Trigonal K6Na8Mn2O9 from first principles

The starting structure is that of Na14Cd2O9 (P-3), with Cd replaced by Mn, and the Na on one of its sites replaced by K.

Method
VASP relaxed the atoms and the lattice in PBE+U, with PBE PAW potentials (O, Na_pv, K_sv, Mn_pv), a 520 eV cutoff, Gaussian smearing of 0.05 eV, U = 3.9 eV on Mn d and 4×4×2 k-points along the computed cell's own vectors. r2SCAN was run once at that geometry, with no U, from the same starting spins. The spins are collinear and spin–orbit coupling is left out, so no moment has an orbital part. An atom's moment is the part within a sphere round it, so the atoms' moments needn't add up to the cell's. In a test, such moments on V to Ni lay typically 0.2 to 0.4 μB from measured ordered moments. In a test, a search of spin orders like the one below ended with antiparallel spins for three in four known antiferromagnets, and with parallel ones for seven in eight ferromagnets.

Computing times, on virtual CPUs of a shared server
Method | k-points | Work | Runs | Total CPU time
PBE+U (VASP) | 4×4×2 | 1 cell of 25 atoms, relaxed | 4 | 74 min
r2SCAN (VASP) | 4×4×2 | 1 cell of 25 atoms, fixed geometry | 1 | 51 min
A total includes any relaxation, mostly from another method's geometry, and further runs for band edges, spin states, other properties or references, whose cells and meshes can differ.

The PBE+U formation energy is against the pure elements, each relaxed by the same method but with no U on Mn. It includes the fitted corrections of Wang et al. (2021) that the Materials Project uses: −0.687 eV for each O and −1.668 eV for each Mn. In a test on known compounds, such values lay typically 0.05 eV per atom from measured enthalpies, and over 0.18 in one case of ten. It doesn't show whether the crystal is stable against other compounds.

Results
Property | Method and value
Net spin moment of the 25-atom cell | PBE+U gives 10.00 μB, r2SCAN gives 9.99 μB
Formation energy | PBE+U gives −1.472 eV/atom
Volume | PBE+U gives 17.57 Å³ per atom

In PBE+U the state given has parallel spins, and a gap at the computed k-points. Its spins started with sizes of 5 μB on Mn. The crystal was first relaxed from a start with parallel spins, and one other pattern of signs was then tried at that geometry. The first state is the one given. The other had antiparallel spins that cancel, and lay within 1 meV per atom of Mn of it, above or below. So small a difference leaves the true order open. The relaxation kept the symmetry of the atoms and their starting spins. Any distortions of under 0.02 Å were then averaged out.

Structure
The crystal is trigonal, P-3 (No. 147), with a = 7.174 Å, c = 9.858 Å. These and the sites are of the conventional cell, and the computed one has 25 atoms.

Element | Site | Position | Spin moment in PBE+U (μB) | Spin moment in r2SCAN (μB)
O | 6g | 0.0766, 0.3642, 0.3083 | 0.03 | 0.05
O | 1a | 0, 0, 0 | 0.00 | 0.00
O | 2d | 1/3, 2/3, 0.0227 | 0.03 | 0.06
Na | 6g | 0.3549, 0.0313, 0.0802 | 0.00 | 0.00
Na | 2c | 0, 0, 0.2304 | 0.00 | 0.00
K | 6g | 0.0763, 0.3848, 0.6075 | 0.00 | 0.00
Mn | 2d | 1/3, 2/3, 0.2387 | 4.52 | 4.39